Relaxed structures: CdZrO3

In CdZrO3, every Zr atom was replaced by Ti or Hf. Each began in the structure of CdZrO3, and the atoms and the lattice relaxed within its symmetry.

CdTiO3 (R3c), held on the lattice of CdZrO3, relaxed in PBEsol:
{"group": "R3c", "cell": {"a": 5.541, "c": 14.484}, "sites": [["Cd", "6a", 0, 0, 0.3674], ["O", "18b", 0.0718, 0.3392, 0.2484], ["Ti", "6a", 0, 0, 0.1373]]}
